Relaxed structures: BiVS4

In BiVS4, one Bi atom in 4 was replaced by Cd, Sn or Pb. All runs used one cell of 24 atoms, in which the atoms and the lattice relaxed.

Cd substituting for Bi in BiVS4 (P-6m2), 1 in 4, spin-polarized, relaxed in PBE+D3(BJ) (VASP):
{"group": "P-6m2", "cell": {"a": 6.851, "c": 11.269}, "sites": [["Bi", "3j", 0.0013, 0.5007, 0], ["Cd", "1a", 0, 0, 0], ["S", "2g", 0, 0, 0.3779], ["S", "2i", "2/3", "1/3", 0.1623], ["S", "6n", 0.1621, 0.3243, 0.1592], ["S", "6n", 0.5001, 0.0003, 0.3791], ["V", "1f", "2/3", "1/3", 0.5], ["V", "3k", 0.1663, 0.3326, 0.5]]}

Sn substituting for Bi in BiVS4 (P-6m2), 1 in 4, spin-polarized, relaxed in PBE+D3(BJ) (VASP):
{"group": "P-6m2", "cell": {"a": 6.887, "c": 11.332}, "sites": [["Bi", "3j", 0.5007, 0.0014, 0], ["S", "2g", 0, 0, 0.3813], ["S", "2i", "2/3", "1/3", 0.1625], ["S", "6n", 0.1585, 0.3169, 0.1551], ["S", "6n", 0.5006, 0.0011, 0.378], ["Sn", "1a", 0, 0, 0], ["V", "1f", "2/3", "1/3", 0.5], ["V", "3k", 0.1692, 0.3384, 0.5]]}

Pb substituting for Bi in BiVS4 (P-6m2), 1 in 4, relaxed in PBE+D3(BJ) (VASP):
{"group": "P-6m2", "cell": {"a": 6.926, "c": 11.131}, "sites": [["Bi", "3j", 0.5001, 0.0002, 0], ["Pb", "1a", 0, 0, 0], ["S", "2g", 0, 0, 0.3799], ["S", "2i", "2/3", "1/3", 0.165], ["S", "6n", 0.0006, 0.5003, 0.3795], ["S", "6n", 0.1659, 0.3318, 0.1629], ["V", "1f", "2/3", "1/3", 0.5], ["V", "3k", 0.1671, 0.3342, 0.5]]}
